Relaxed structures: Sr6Ca11LuAs12

A second Lu atom was put on Ca sites at different distances from the first, in Lu-doped SrCa2As2. All runs used one cell of 30 atoms, in which the atoms and the lattice relaxed.

Sr6Ca11LuAs12 (P31m), relaxed in r2SCAN:
{"group": "P31m", "cell": {"a": 8.289, "c": 15.288}, "sites": [["As", "1a", 0, 0, 0.3693], ["As", "1a", 0, 0, 0.8779], ["As", "2b", "1/3", "2/3", 0.3795], ["As", "2b", "1/3", "2/3", 0.88], ["As", "3c", 0, 0.3184, 0.1245], ["As", "3c", 0, 0.3327, 0.6201], ["Ca", "1a", 0, 0, 0.6774], ["Ca", "2b", "1/3", "2/3", 0.1783], ["Ca", "2b", "1/3", "2/3", 0.6766], ["Ca", "3c", 0, 0.3335, 0.8213], ["Ca", "3c", 0, 0.3376, 0.3246], ["Lu", "1a", 0, 0, 0.1815], ["Sr", "3c", 0, 0.6657, 0.4998], ["Sr", "3c", 0, 0.6681, 0.9981]]}

Sr6Ca11LuAs12 (P31m), relaxed in PBEsol:
{"group": "P31m", "cell": {"a": 8.235, "c": 14.995}, "sites": [["As", "1a", 0, 0, 0.3707], ["As", "1a", 0, 0, 0.8796], ["As", "2b", "1/3", "2/3", 0.381], ["As", "2b", "1/3", "2/3", 0.8816], ["As", "3c", 0, 0.3188, 0.123], ["As", "3c", 0, 0.3326, 0.6183], ["Ca", "1a", 0, 0, 0.6769], ["Ca", "2b", "1/3", "2/3", 0.1774], ["Ca", "2b", "1/3", "2/3", 0.6758], ["Ca", "3c", 0, 0.3334, 0.8219], ["Ca", "3c", 0, 0.3377, 0.3255], ["Lu", "1a", 0, 0, 0.1807], ["Sr", "3c", 0, 0.6662, 0.4998], ["Sr", "3c", 0, 0.6675, 0.9983]]}

Sr6Ca11LuAs12 (P31m), relaxed in r2SCAN+D3(BJ)-ATM:
{"group": "P31m", "cell": {"a": 8.257, "c": 15.159}, "sites": [["As", "1a", 0, 0, 0.37], ["As", "1a", 0, 0, 0.8784], ["As", "2b", "1/3", "2/3", 0.38], ["As", "2b", "1/3", "2/3", 0.8803], ["As", "3c", 0, 0.3188, 0.1239], ["As", "3c", 0, 0.3327, 0.6196], ["Ca", "1a", 0, 0, 0.6773], ["Ca", "2b", "1/3", "2/3", 0.1782], ["Ca", "2b", "1/3", "2/3", 0.6764], ["Ca", "3c", 0, 0.3334, 0.8214], ["Ca", "3c", 0, 0.3377, 0.3248], ["Lu", "1a", 0, 0, 0.1812], ["Sr", "3c", 0, 0.666, 0.4998], ["Sr", "3c", 0, 0.6675, 0.9983]]}

Sr3Ca5LuAs6 (C2/m), close pair, relaxed in r2SCAN:
{"group": "C2/m", "cell": {"a": 8.252, "b": 14.207, "c": 15.396, "beta": 90.35}, "sites": [["As", "4i", 0.141, 0.5, 0.8807], ["As", "4i", 0.1652, 0.5, 0.3717], ["As", "8j", 0.165, 0.1662, 0.37], ["As", "8j", 0.1786, 0.1649, 0.8713], ["Ca", "4i", 0.1668, 0.5, 0.5716], ["Ca", "8j", 0.1591, 0.1628, 0.0718], ["Ca", "8j", 0.1669, 0.1669, 0.5722], ["Lu", "4i", 0.1807, 0.5, 0.0684], ["Sr", "4i", 0.0039, 0, 0.7492], ["Sr", "8j", 0.0013, 0.3338, 0.7509]]}

Sr3Ca5LuAs6 (C2/m), close pair, relaxed in PBEsol:
{"group": "C2/m", "cell": {"a": 8.185, "b": 14.124, "c": 15.12, "beta": 90.19}, "sites": [["As", "4i", 0.1507, 0.5, 0.3784], ["As", "4i", 0.1656, 0.5, 0.8699], ["As", "8j", 0.1659, 0.1664, 0.8678], ["As", "8j", 0.1748, 0.1609, 0.371], ["Ca", "4i", 0.1667, 0.5, 0.0717], ["Ca", "8j", 0.1633, 0.167, 0.5731], ["Ca", "8j", 0.1667, 0.1669, 0.0725], ["Lu", "4i", 0.1714, 0.5, 0.5695], ["Sr", "4i", 0.002, 0, 0.2494], ["Sr", "8j", 0.0009, 0.3341, 0.2502]]}

Sr3Ca5LuAs6 (C2/m), close pair, relaxed in r2SCAN+D3(BJ)-ATM:
{"group": "C2/m", "cell": {"a": 8.219, "b": 14.161, "c": 15.265, "beta": 90.3}, "sites": [["As", "4i", 0.1415, 0.5, 0.8802], ["As", "4i", 0.1653, 0.5, 0.371], ["As", "8j", 0.1652, 0.1662, 0.3694], ["As", "8j", 0.1785, 0.1651, 0.8708], ["Ca", "4i", 0.1667, 0.5, 0.5716], ["Ca", "8j", 0.1591, 0.1629, 0.0721], ["Ca", "8j", 0.1669, 0.1669, 0.5723], ["Lu", "4i", 0.1808, 0.5, 0.0686], ["Sr", "4i", 0.0028, 0, 0.7496], ["Sr", "8j", 0.0014, 0.3337, 0.7508]]}

Sr3Ca5LuAs6 (P31m), middle pair, relaxed in r2SCAN:
{"group": "P31m", "cell": {"a": 8.234, "c": 15.342}, "sites": [["As", "1a", 0, 0, 0.3822], ["As", "1a", 0, 0, 0.8803], ["As", "2b", "1/3", "2/3", 0.3716], ["As", "2b", "1/3", "2/3", 0.8786], ["As", "3c", 0, 0.3341, 0.6194], ["As", "3c", 0, 0.3484, 0.1255], ["Ca", "1a", 0, 0, 0.1797], ["Ca", "1a", 0, 0, 0.6757], ["Ca", "2b", "1/3", "2/3", 0.6772], ["Ca", "3c", 0, 0.3284, 0.324], ["Ca", "3c", 0, 0.3331, 0.8209], ["Lu", "2b", "1/3", "2/3", 0.1828], ["Sr", "3c", 0, 0.6662, 0.9993], ["Sr", "3c", 0, 0.6665, 0.4981]]}

Sr3Ca5LuAs6 (P31m), middle pair, relaxed in PBEsol:
{"group": "P31m", "cell": {"a": 8.181, "c": 15.057}, "sites": [["As", "1a", 0, 0, 0.3836], ["As", "1a", 0, 0, 0.8819], ["As", "2b", "1/3", "2/3", 0.3725], ["As", "2b", "1/3", "2/3", 0.8806], ["As", "3c", 0, 0.3342, 0.6176], ["As", "3c", 0, 0.348, 0.1243], ["Ca", "1a", 0, 0, 0.1787], ["Ca", "1a", 0, 0, 0.675], ["Ca", "2b", "1/3", "2/3", 0.6769], ["Ca", "3c", 0, 0.3283, 0.3249], ["Ca", "3c", 0, 0.3333, 0.8215], ["Lu", "2b", "1/3", "2/3", 0.1818], ["Sr", "3c", 0, 0.6661, 0.4982], ["Sr", "3c", 0, 0.6667, 0.9994]]}

Sr3Ca5LuAs6 (P31m), middle pair, relaxed in r2SCAN+D3(BJ)-ATM:
{"group": "P31m", "cell": {"a": 8.204, "c": 15.216}, "sites": [["As", "1a", 0, 0, 0.3826], ["As", "1a", 0, 0, 0.8805], ["As", "2b", "1/3", "2/3", 0.372], ["As", "2b", "1/3", "2/3", 0.8793], ["As", "3c", 0, 0.3342, 0.6189], ["As", "3c", 0, 0.3478, 0.1249], ["Ca", "1a", 0, 0, 0.1796], ["Ca", "1a", 0, 0, 0.6757], ["Ca", "2b", "1/3", "2/3", 0.6772], ["Ca", "3c", 0, 0.3284, 0.3242], ["Ca", "3c", 0, 0.3334, 0.821], ["Lu", "2b", "1/3", "2/3", 0.1824], ["Sr", "3c", 0, 0.6663, 0.4982], ["Sr", "3c", 0, 0.6669, 0.9994]]}

Sr3Ca5LuAs6 (C2/m), far pair, relaxed in r2SCAN:
{"group": "C2/m", "cell": {"a": 8.248, "b": 14.274, "c": 15.318, "beta": 90.04}, "sites": [["As", "4i", 0.1519, 0.5, 0.1246], ["As", "4i", 0.1663, 0.5, 0.6296], ["As", "8j", 0.1671, 0.1662, 0.6188], ["As", "8j", 0.1733, 0.1595, 0.123], ["Ca", "4i", 0.1711, 0.5, 0.3231], ["Ca", "8j", 0.164, 0.1692, 0.324], ["Ca", "8j", 0.1668, 0.1669, 0.8208], ["Lu", "4i", 0.167, 0.5, 0.8178], ["Sr", "2a", 0, 0, 0], ["Sr", "2c", 0, 0, 0.5], ["Sr", "4g", 0, 0.3352, 0], ["Sr", "4h", 0, 0.3331, 0.5]]}

Sr3Ca5LuAs6 (C2/m), far pair, relaxed in PBEsol:
{"group": "C2/m", "cell": {"a": 8.192, "b": 14.173, "c": 15.043, "beta": 90.04}, "sites": [["As", "4i", 0.1522, 0.5, 0.123], ["As", "4i", 0.1661, 0.5, 0.6282], ["As", "8j", 0.167, 0.1662, 0.6171], ["As", "8j", 0.1732, 0.1597, 0.1214], ["Ca", "4i", 0.1713, 0.5, 0.3235], ["Ca", "8j", 0.164, 0.1692, 0.3247], ["Ca", "8j", 0.1668, 0.1668, 0.8215], ["Lu", "4i", 0.1668, 0.5, 0.8184], ["Sr", "2a", 0, 0, 0], ["Sr", "2c", 0, 0, 0.5], ["Sr", "4g", 0, 0.3346, 0], ["Sr", "4h", 0, 0.3336, 0.5]]}

Sr3Ca5LuAs6 (C2/m), far pair, relaxed in r2SCAN+D3(BJ)-ATM:
{"group": "C2/m", "cell": {"a": 8.214, "b": 14.215, "c": 15.201, "beta": 90.03}, "sites": [["As", "4i", 0.1524, 0.5, 0.1239], ["As", "4i", 0.1662, 0.5, 0.6289], ["As", "8j", 0.1671, 0.1662, 0.6183], ["As", "8j", 0.1732, 0.1598, 0.1224], ["Ca", "4i", 0.1712, 0.5, 0.3233], ["Ca", "8j", 0.1641, 0.1691, 0.3243], ["Ca", "8j", 0.1668, 0.1668, 0.8207], ["Lu", "4i", 0.1668, 0.5, 0.818], ["Sr", "2a", 0, 0, 0], ["Sr", "2c", 0, 0, 0.5], ["Sr", "4g", 0, 0.3342, 0], ["Sr", "4h", 0, 0.3333, 0.5]]}
